Relaxed structures: AuZnGa

In AuZnGa, one Au atom in 9 (next to 6 Ga and 3 Zn) was replaced by Cu or In. All runs used one cell of 27 atoms, in which the atoms and the lattice relaxed.

AuZnGa (P31m), relaxed in r2SCAN:
{"group": "P31m", "cell": {"a": 7.246, "c": 3.299}, "sites": [["Au", "1a", 0, 0, 0.0005], ["Au", "2b", "1/3", "2/3", 0.5005], ["Ga", "3c", 0, 0.287, 0.5002], ["Zn", "3c", 0, 0.626, 0.9993]]}

AuZnGa (P31m), relaxed in PBEsol:
{"group": "P31m", "cell": {"a": 7.243, "c": 3.234}, "sites": [["Au", "1a", 0, 0, 0.9991], ["Au", "2b", "1/3", "2/3", 0.5002], ["Ga", "3c", 0, 0.7123, 0.4995], ["Zn", "3c", 0, 0.3745, 0.0007]]}

Cu substituting for Au (next to 6 Ga and 3 Zn) in AuZnGa (P31m), 1 in 9, relaxed in r2SCAN:
{"group": "R3m", "cell": {"a": 12.507, "c": 9.761}, "sites": [["Au", "3a", 0, 0, 0.319], ["Au", "3a", 0, 0, 0.6845], ["Au", "18c", 0.0004, 0.3302, 0.5001], ["Cu", "3a", 0, 0, 0.9955], ["Ga", "9b", 0.0911, 0.1822, 0.502], ["Ga", "9b", 0.0946, 0.1892, 0.1495], ["Ga", "9b", 0.0963, 0.1926, 0.8482], ["Zn", "9b", 0.2081, 0.4162, 0.3354], ["Zn", "9b", 0.2101, 0.4201, 0.9974], ["Zn", "9b", 0.2102, 0.4203, 0.6678]]}

Cu substituting for Au (next to 6 Ga and 3 Zn) in AuZnGa (P31m), 1 in 9, relaxed in PBEsol:
{"group": "R3m", "cell": {"a": 12.482, "c": 9.617}, "sites": [["Au", "3a", 0, 0, 0.3243], ["Au", "3a", 0, 0, 0.6801], ["Au", "18c", 0.0024, 0.3352, 0.1668], ["Cu", "3a", 0, 0, 0.9947], ["Ga", "9b", 0.0928, 0.1857, 0.5023], ["Ga", "9b", 0.0936, 0.1872, 0.152], ["Ga", "9b", 0.0957, 0.1914, 0.8453], ["Zn", "9b", 0.2076, 0.4151, 0.335], ["Zn", "9b", 0.2096, 0.4192, 0.9984], ["Zn", "9b", 0.2102, 0.4204, 0.6671]]}

In substituting for Au (next to 6 Ga and 3 Zn) in AuZnGa (P31m), 1 in 9, relaxed in r2SCAN:
{"group": "R3m", "cell": {"a": 12.6, "c": 10.058}, "sites": [["Au", "3a", 0, 0, 0.3256], ["Au", "3a", 0, 0, 0.6691], ["Au", "18c", 0.0012, 0.337, 0.1663], ["Ga", "9b", 0.093, 0.1861, 0.4976], ["Ga", "9b", 0.0984, 0.1969, 0.8274], ["Ga", "9b", 0.1012, 0.2024, 0.1767], ["In", "3a", 0, 0, 0.0059], ["Zn", "9b", 0.2049, 0.4097, 0.6633], ["Zn", "9b", 0.2083, 0.4165, 0.9998], ["Zn", "9b", 0.2095, 0.419, 0.3357]]}

In substituting for Au (next to 6 Ga and 3 Zn) in AuZnGa (P31m), 1 in 9, relaxed in PBEsol:
{"group": "R3m", "cell": {"a": 12.58, "c": 9.886}, "sites": [["Au", "3a", 0, 0, 0.325], ["Au", "3a", 0, 0, 0.6709], ["Au", "18c", 0.0018, 0.3374, 0.1664], ["Ga", "9b", 0.0927, 0.1855, 0.4981], ["Ga", "9b", 0.0989, 0.1979, 0.8276], ["Ga", "9b", 0.101, 0.202, 0.1756], ["In", "3a", 0, 0, 0.0042], ["Zn", "9b", 0.2049, 0.4098, 0.6641], ["Zn", "9b", 0.2081, 0.4163, 0.999], ["Zn", "9b", 0.2092, 0.4183, 0.3361]]}
